Crystal record: Cu8VO6 (P63cm)

The starting structure is that of Li8CoO6 (P63cm), with Co replaced by V, and Li replaced by Cu.

VASP relaxed the atoms and the lattice in PBE+U, with PBE PAW potentials (O, V_pv, Cu), a 520 eV cutoff, Gaussian smearing of 0.05 eV, U = 3.25 eV on V d and 4×4×2 k-points along the computed cell's own vectors. r2SCAN was run once at that geometry, with no U, from the same starting spins. The spins are collinear and spin–orbit coupling is left out, so no moment has an orbital part. An atom's moment is the part within a sphere round it, so the atoms' moments needn't add up to the cell's. In a test, such moments on V to Ni lay typically 0.2 to 0.4 μB from measured ordered moments. In a test, a search of spin orders like the one below ended with antiparallel spins for three in four known antiferromagnets, and with parallel ones for seven in eight ferromagnets.

Computing times, on virtual CPUs of a shared server
Method | k-points | Work | Runs | Total CPU time
PBE+U (VASP) | 4×4×2 | 1 cell of 30 atoms, relaxed | 4 | 4.3 h
r2SCAN (VASP) | 4×4×2 | 1 cell of 30 atoms, fixed geometry | 1 | 96 min
A total includes any relaxation, mostly from another method's geometry, and further runs for band edges, spin states, other properties or references, whose cells and meshes can differ.

A machine-learned potential finds that the relaxed structure, once disturbed, distorts and gains about 88 meV per atom or more. The atoms moved far, or the cell changed much in shape, as it relaxed. So its bonds may not be those of the starting structure. In a metal, r2SCAN tends to overstate moments. The PBE+U formation energy is against the pure elements, each relaxed by the same method but with no U on V. It includes the fitted corrections of Wang et al. (2021) that the Materials Project uses: −0.687 eV for each O and −1.700 eV for each V. In a test on known compounds, such values lay typically 0.05 eV per atom from measured enthalpies, and over 0.18 in one case of ten. It doesn't show whether the crystal is stable against other compounds.

The crystal is hexagonal, P63cm (No. 185), with a = 6.150 Å, c = 11.725 Å. These and the sites are of the conventional cell, and the computed one has 30 atoms.

Element | Site | Position | Spin moment in PBE+U (μB) | Spin moment in r2SCAN (μB)
O | 6c | 0, 0.3064, 0.4392 | −0.05 | −0.05
O | 4b | 1/3, 2/3, 0.1289 | −0.06 | −0.03
O | 2a | 0, 0, 0.1594 | −0.04 | −0.03
V | 2a | 0, 0, 0.4902 | 1.83 | 1.57
Cu | 6c | 0, 0.2316, 0.2827 | −0.05 | −0.04
Cu | 6c | 0, 0.5465, 0.1594 | −0.06 | −0.04
Cu | 4b | 1/3, 2/3, 0.4453 | −0.17 | −0.13

Property | Method and value
Net spin moment of the 30-atom cell | PBE+U gives 2.00 μB, r2SCAN gives 2.00 μB
Formation energy | PBE+U gives −0.770 eV/atom
Volume | PBE+U gives 12.80 Å³ per atom

In PBE+U the state given has parallel spins, and no gap or one of under 0.1 eV. Its spins started with sizes of 3 μB on V and 1 μB on Cu. The crystal was first relaxed from a start with parallel spins, and one other pattern of signs was then tried at that geometry. The first state is the one given. The other had antiparallel spins that cancel, and lay 28 meV per atom of V above it. An order that wasn't tried may lie lower. The relaxation kept the symmetry of the atoms and their starting spins. Any distortions of under 0.02 Å were then averaged out.